Relaxed structures: Hf2TiSnS8

Sheets with different numbers of (100) layers were taken from layered Hf2TiSnS8, stacked as in the bulk. Indices refer to the conventional cell of the ordered crystal (C2/m). Each sheet stands free in vacuum, and its atoms and in-plane lattice relaxed.

Hf2TiSnS8 (C2/m), relaxed in rVV10 (our DFT code):
{"group": "C2/m", "cell": {"a": 13.187, "b": 3.633, "c": 12.639, "beta": 117.45}, "sites": [["Hf", "4i", 0.0137, 0, 0.2655], ["S", "4i", 0.1152, 0.5, 0.7174], ["S", "4i", 0.123, 0, 0.9689], ["S", "4i", 0.1241, 0, 0.4893], ["S", "4i", 0.1341, 0.5, 0.236], ["Sn", "2b", 0, 0.5, 0], ["Ti", "2d", 0, 0.5, 0.5]]}

Hf2TiSnS8 (C2/m), relaxed in optB88-vdW (CP2K):
{"group": "C2/m", "cell": {"a": 13.143, "b": 3.613, "c": 12.558, "beta": 117.29}, "sites": [["Hf", "4i", 0.0135, 0, 0.2661], ["S", "4i", 0.1152, 0.5, 0.7175], ["S", "4i", 0.1233, 0, 0.9676], ["S", "4i", 0.1241, 0, 0.4892], ["S", "4i", 0.1343, 0.5, 0.2378], ["Sn", "2b", 0, 0.5, 0], ["Ti", "2d", 0, 0.5, 0.5]]}

A sheet of Hf2TiSnS8 (C2/m), 1 layer, relaxed in r2SCAN+D3(BJ) (our DFT code):
12
Lattice="12.4726 0 0 0 3.5901 0 0 0 16.1358" pbc="T T F"
S 2.103 1.795 6.484
S 5.37 0 6.62
S 11.347 0 6.673
S 8.278 1.795 6.765
Hf 3.21 0 7.867
Sn 0 1.795 8.068
Ti 6.236 1.795 8.068
Hf 9.262 0 8.269
S 4.194 1.795 9.371
S 1.126 0 9.462
S 7.103 0 9.516
S 10.37 1.795 9.652

A sheet of Hf2TiSnS8 (C2/m), 1 layer, relaxed in rVV10 (our DFT code):
12
Lattice="12.6239 0 0 0 3.6319 0 0 0 16.1358" pbc="T T F"
S 2.142 1.816 6.424
S 5.464 0 6.587
S 11.445 0 6.671
S 8.39 1.816 6.787
Hf 3.267 0 7.803
Sn 0 1.816 8.068
Ti 6.312 1.816 8.068
Hf 9.357 0 8.332
S 4.234 1.816 9.348
S 1.178 0 9.465
S 7.16 0 9.549
S 10.482 1.816 9.712

A sheet of Hf2TiSnS8 (C2/m), 1 layer, relaxed in optB88-vdW (CP2K):
12
Lattice="12.5301 0 0 0 3.6074 0 0 0 16.1358" pbc="T T F"
S 2.15 1.804 6.424
S 5.423 0 6.59
S 11.344 0 6.668
S 8.331 1.804 6.788
Hf 3.25 0 7.808
Sn 0 1.804 8.068
Ti 6.265 1.804 8.068
Hf 9.28 0 8.327
S 4.199 1.804 9.348
S 1.186 0 9.468
S 7.107 0 9.545
S 10.38 1.804 9.711

A sheet of Hf2TiSnS8 (C2/m), 2 layers, relaxed in r2SCAN+D3(BJ) (our DFT code):
24
Lattice="12.4666 0 0 0 3.5884 0 0 0 21.9862" pbc="T T F"
S 2.11 1.794 6.477
S 5.354 0 6.616
S 11.348 0 6.629
S 8.252 1.794 6.72
Hf 3.204 0 7.874
Sn 12.463 1.794 8.034
Ti 6.222 1.794 8.065
Hf 9.252 0 8.203
S 1.104 0 9.446
S 4.193 1.794 9.372
S 7.114 0 9.492
S 10.356 1.794 9.594
S 5.113 0 12.393
S 1.899 1.794 12.541
S 8.355 1.794 12.494
S 11.277 0 12.614
Hf 6.218 1.794 13.783
Ti 9.248 0 13.921
Sn 3.006 0 13.953
Hf 12.266 1.794 14.112
S 7.217 0 15.266
S 4.122 1.794 15.357
S 10.115 1.794 15.37
S 0.893 0 15.509

A sheet of Hf2TiSnS8 (C2/m), 2 layers, relaxed in rVV10 (our DFT code):
24
Lattice="12.6307 0 0 0 3.633 0 0 0 21.9862" pbc="T T F"
S 2.163 1.816 6.446
S 5.453 0 6.597
S 11.483 0 6.634
S 8.376 1.816 6.732
Hf 3.271 0 7.839
Sn 0.004 1.816 8.058
Ti 6.309 1.816 8.073
Hf 9.365 0 8.246
S 4.255 1.816 9.374
S 1.164 0 9.479
S 7.197 0 9.524
S 10.481 1.816 9.649
S 5.193 0 12.337
S 1.879 1.816 12.507
S 8.476 1.816 12.463
S 11.418 0 12.612
Hf 6.308 1.816 13.74
Sn 3.039 0 13.928
Ti 9.364 0 13.913
Hf 12.402 1.816 14.147
S 7.297 0 15.254
S 4.19 1.816 15.352
S 10.22 1.816 15.39
S 0.88 0 15.54

A sheet of Hf2TiSnS8 (C2/m), 2 layers, relaxed in optB88-vdW (CP2K):
24
Lattice="12.543 0 0 0 3.6105 0 0 0 21.9862" pbc="T T F"
S 2.183 1.805 6.458
S 5.421 0 6.613
S 11.392 0 6.637
S 8.327 1.805 6.746
Hf 3.265 0 7.86
Sn 0.013 1.805 8.059
Ti 6.274 1.805 8.084
Hf 9.298 0 8.256
S 4.23 1.805 9.387
S 1.176 0 9.488
S 7.155 0 9.533
S 10.394 1.805 9.655
S 5.17 0 12.331
S 1.846 1.805 12.498
S 8.409 1.805 12.453
S 11.334 0 12.599
Hf 6.266 1.805 13.73
Sn 3.008 0 13.927
Ti 9.29 0 13.902
Hf 12.3 1.805 14.126
S 7.238 0 15.24
S 4.173 1.805 15.349
S 10.143 1.805 15.373
S 0.839 0 15.528
